Relaxed structures: MoSiGe

In MoSiGe, a fraction x of the Mo atoms was replaced by W. Every composition used one cell of 12 atoms with 4 of these sites, and the atoms and the lattice relaxed.

MoSiGe (Cmmm), relaxed in r2SCAN (VASP):
{"group": "Cmmm", "cell": {"a": 4.619, "b": 8.006, "c": 4.613}, "sites": [["Ge", "4i", 0, 0.3346, 0], ["Mo", "2a", 0, 0, 0], ["Mo", "2c", 0, 0.5, 0.5], ["Si", "4j", 0, 0.1602, 0.5]]}

MoSiGe (Cmmm), relaxed in PBEsol (VASP):
{"group": "Cmmm", "cell": {"a": 4.596, "b": 8.001, "c": 4.591}, "sites": [["Ge", "4i", 0, 0.3345, 0], ["Mo", "2a", 0, 0, 0], ["Mo", "2c", 0, 0.5, 0.5], ["Si", "4j", 0, 0.1607, 0.5]]}

Mo3WSi4Ge4 (Immm), relaxed in PBEsol (VASP):
{"group": "Immm", "cell": {"a": 4.602, "b": 8.002, "c": 9.187}, "sites": [["Ge", "4g", 0, 0.3349, 0], ["Ge", "4h", 0, 0.3341, 0.5], ["Mo", "2c", 0, 0, 0.5], ["Mo", "4j", 0, 0.5, 0.2499], ["Si", "8l", 0, 0.1609, 0.2502], ["W", "2a", 0, 0, 0]]}

MoWSi2Ge2 (Cmmm), relaxed in r2SCAN (VASP):
{"group": "Cmmm", "cell": {"a": 4.627, "b": 8.002, "c": 4.616}, "sites": [["Ge", "4i", 0, 0.3346, 0], ["Mo", "2c", 0, 0.5, 0.5], ["Si", "4j", 0, 0.1604, 0.5], ["W", "2a", 0, 0, 0]]}

MoWSi2Ge2 (Cmmm), relaxed in PBEsol (VASP):
{"group": "Cmmm", "cell": {"a": 4.607, "b": 8.003, "c": 4.596}, "sites": [["Ge", "4i", 0, 0.3345, 0], ["Mo", "2c", 0, 0.5, 0.5], ["Si", "4j", 0, 0.1611, 0.5], ["W", "2a", 0, 0, 0]]}

MoW3Si4Ge4 (Immm), relaxed in PBEsol (VASP):
{"group": "Immm", "cell": {"a": 4.609, "b": 8.0, "c": 9.202}, "sites": [["Ge", "8l", 0, 0.3342, 0.2507], ["Mo", "2b", 0, 0.5, 0.5], ["Si", "4g", 0, 0.1612, 0], ["Si", "4h", 0, 0.1613, 0.5], ["W", "2d", 0, 0.5, 0], ["W", "4i", 0, 0, 0.2498]]}

WSiGe (Cmmm), relaxed in r2SCAN (VASP):
{"group": "Cmmm", "cell": {"a": 4.63, "b": 7.987, "c": 4.624}, "sites": [["Ge", "4i", 0, 0.3342, 0], ["Si", "4j", 0, 0.1607, 0.5], ["W", "2a", 0, 0, 0], ["W", "2c", 0, 0.5, 0.5]]}
